Relaxed structures: VB

The crystal structure of VB was changed from Cmcm to Pnma or I41/amd. The composition was held, and the atoms and the lattice relaxed within each structure's symmetry.

VB (Cmcm), relaxed in rSCAN (VASP):
{"group": "Cmcm", "cell": {"a": 3.034, "b": 8.005, "c": 2.958}, "sites": [["B", "4c", 0, 0.4376, 0.75], ["V", "4c", 0, 0.148, 0.75]]}

VB (I41/amd), relaxed in rSCAN (VASP):
{"group": "I4_1/amd", "origin": 2, "cell": {"a": 2.99, "c": 16.062}, "sites": [["B", "8e", 0, 0.25, 0.031], ["V", "8e", 0, 0.25, 0.1756]]}

VB (I41/amd), relaxed in SCAN+rVV10 (VASP):
{"group": "I4_1/amd", "origin": 2, "cell": {"a": 2.982, "c": 16.038}, "sites": [["B", "8e", 0, 0.25, 0.219], ["V", "8e", 0, 0.25, 0.0748]]}

VB (I41/amd), relaxed in LDA (CP2K):
{"group": "I4_1/amd", "origin": 2, "cell": {"a": 2.95, "c": 15.873}, "sites": [["B", "8e", 0, 0.25, 0.031], ["V", "8e", 0, 0.25, 0.1756]]}
